Relaxed structures: CdHgZn6Se8

The amount of Sb in CdHgZn6Se8 was varied, by putting it in place of one Zn atom (site 1 of 3) in cells of 32 and 16 atoms. In each cell the atoms and the lattice relaxed.

CdHgZn6Se8 (P-42m), relaxed in r2SCAN+D3(BJ):
{"group": "P-42m", "cell": {"a": 5.755, "c": 11.512}, "sites": [["Cd", "1c", 0, 0, 0.5], ["Hg", "1a", 0, 0, 0], ["Se", "4n", 0.2615, 0.2615, 0.6305], ["Se", "4n", 0.2633, 0.2633, 0.1318], ["Zn", "1b", 0.5, 0.5, 0.5], ["Zn", "1d", 0.5, 0.5, 0], ["Zn", "4m", 0, 0.5, 0.2504]]}

CdHgZn6Se8 (P-42m), relaxed in HISS:
{"group": "P-42m", "cell": {"a": 5.776, "c": 11.553}, "sites": [["Cd", "1c", 0, 0, 0.5], ["Hg", "1a", 0, 0, 0], ["Se", "4n", 0.2608, 0.2608, 0.6303], ["Se", "4n", 0.2618, 0.2618, 0.131], ["Zn", "1b", 0.5, 0.5, 0.5], ["Zn", "1d", 0.5, 0.5, 0], ["Zn", "4m", 0, 0.5, 0.2502]]}

Sb substituting for Zn (site 1 of 3) in CdHgZn6Se8 (P-42m), 8.33% Sb, relaxed in r2SCAN:
{"group": "I-4m2", "cell": {"a": 8.222, "c": 23.726}, "sites": [["Cd", "2a", 0, 0, 0], ["Cd", "2b", 0, 0, 0.5], ["Hg", "4e", 0, 0, 0.2529], ["Sb", "2c", 0, 0.5, 0.25], ["Se", "8i", 0, 0.2358, 0.1739], ["Se", "8i", 0, 0.2563, 0.4333], ["Se", "8i", 0, 0.2658, 0.6838], ["Se", "8i", 0, 0.2687, 0.9396], ["Zn", "2d", 0, 0.5, 0.75], ["Zn", "4f", 0, 0.5, 0.0057], ["Zn", "16j", 0.2413, 0.2567, 0.6209]]}

Sb substituting for Zn (site 1 of 3) in CdHgZn6Se8 (P-42m), 8.33% Sb, relaxed in PBEsol:
{"group": "I-4m2", "cell": {"a": 8.174, "c": 23.539}, "sites": [["Cd", "2a", 0, 0, 0], ["Cd", "2b", 0, 0, 0.5], ["Hg", "4e", 0, 0, 0.2534], ["Sb", "2c", 0, 0.5, 0.25], ["Se", "8i", 0, 0.2353, 0.1746], ["Se", "8i", 0, 0.2565, 0.4335], ["Se", "8i", 0, 0.2658, 0.6838], ["Se", "8i", 0, 0.268, 0.9394], ["Zn", "2d", 0, 0.5, 0.75], ["Zn", "4f", 0, 0.5, 0.0054], ["Zn", "16j", 0.2413, 0.2562, 0.621]]}

Sb substituting for Zn (site 1 of 3) in CdHgZn6Se8 (P-42m), 8.33% Sb, relaxed in r2SCAN+D3(BJ):
{"group": "I-4m2", "cell": {"a": 8.172, "c": 23.607}, "sites": [["Cd", "2a", 0, 0, 0], ["Cd", "2b", 0, 0, 0.5], ["Hg", "4e", 0, 0, 0.2527], ["Sb", "2c", 0, 0.5, 0.25], ["Se", "8i", 0, 0.2355, 0.1737], ["Se", "8i", 0, 0.256, 0.4332], ["Se", "8i", 0, 0.2658, 0.6839], ["Se", "8i", 0, 0.2692, 0.9398], ["Zn", "2d", 0, 0.5, 0.75], ["Zn", "4f", 0, 0.5, 0.0061], ["Zn", "16j", 0.2409, 0.2569, 0.6209]]}

Sb substituting for Zn (site 1 of 3) in CdHgZn6Se8 (P-42m), 8.33% Sb, relaxed in HSE06:
{"group": "I-4m2", "cell": {"a": 8.266, "c": 23.805}, "sites": [["Cd", "2a", 0, 0, 0], ["Cd", "2b", 0, 0, 0.5], ["Hg", "4e", 0, 0, 0.253], ["Sb", "2c", 0, 0.5, 0.25], ["Se", "8i", 0, 0.2367, 0.1753], ["Se", "8i", 0, 0.2563, 0.4337], ["Se", "8i", 0, 0.2643, 0.6842], ["Se", "8i", 0, 0.2672, 0.9392], ["Zn", "2d", 0, 0.5, 0.75], ["Zn", "4f", 0, 0.5, 0.005], ["Zn", "16j", 0.2418, 0.256, 0.6212]]}

Sb substituting for Zn (site 1 of 3) in CdHgZn6Se8 (P-42m), 16.7% Sb, spin-polarized, relaxed in r2SCAN:
{"group": "P-42m", "cell": {"a": 5.797, "c": 12.287}, "sites": [["Cd", "1c", 0, 0, 0.5], ["Hg", "1a", 0, 0, 0], ["Sb", "1d", 0.5, 0.5, 0], ["Se", "4n", 0.238, 0.238, 0.1542], ["Se", "4n", 0.264, 0.264, 0.6229], ["Zn", "1b", 0.5, 0.5, 0.5], ["Zn", "4m", 0, 0.5, 0.2659]]}

Sb substituting for Zn (site 1 of 3) in CdHgZn6Se8 (P-42m), 16.7% Sb, spin-polarized, relaxed in PBEsol:
{"group": "P-42m", "cell": {"a": 5.77, "c": 12.162}, "sites": [["Cd", "1c", 0, 0, 0.5], ["Hg", "1a", 0, 0, 0], ["Sb", "1d", 0.5, 0.5, 0], ["Se", "4n", 0.2386, 0.2386, 0.1526], ["Se", "4n", 0.2634, 0.2634, 0.6233], ["Zn", "1b", 0.5, 0.5, 0.5], ["Zn", "4m", 0, 0.5, 0.2653]]}

Sb substituting for Zn (site 1 of 3) in CdHgZn6Se8 (P-42m), 16.7% Sb, spin-polarized, relaxed in r2SCAN+D3(BJ):
{"group": "P-42m", "cell": {"a": 5.758, "c": 12.242}, "sites": [["Cd", "1c", 0, 0, 0.5], ["Hg", "1a", 0, 0, 0], ["Sb", "1d", 0.5, 0.5, 0], ["Se", "4n", 0.2378, 0.2378, 0.1542], ["Se", "4n", 0.2641, 0.2641, 0.6229], ["Zn", "1b", 0.5, 0.5, 0.5], ["Zn", "4m", 0, 0.5, 0.2658]]}

Sb substituting for Zn (site 1 of 3) in CdHgZn6Se8 (P-42m), 16.7% Sb, spin-polarized, relaxed in HSE06:
{"group": "P-42m", "cell": {"a": 5.836, "c": 12.267}, "sites": [["Cd", "1c", 0, 0, 0.5], ["Hg", "1a", 0, 0, 0], ["Sb", "1d", 0.5, 0.5, 0], ["Se", "4n", 0.2387, 0.2387, 0.1515], ["Se", "4n", 0.263, 0.263, 0.6232], ["Zn", "1b", 0.5, 0.5, 0.5], ["Zn", "4m", 0, 0.5, 0.265]]}

Sb substituting for Zn (site 1 of 3) in CdHgZn6Se8 (P-42m), 16.7% Sb, spin-polarized, relaxed in HISS:
{"group": "P-42m", "cell": {"a": 5.779, "c": 12.167}, "sites": [["Cd", "1c", 0, 0, 0.5], ["Hg", "1a", 0, 0, 0], ["Sb", "1d", 0.5, 0.5, 0], ["Se", "4n", 0.2344, 0.2344, 0.1528], ["Se", "4n", 0.264, 0.264, 0.6225], ["Zn", "1b", 0.5, 0.5, 0.5], ["Zn", "4m", 0, 0.5, 0.2644]]}
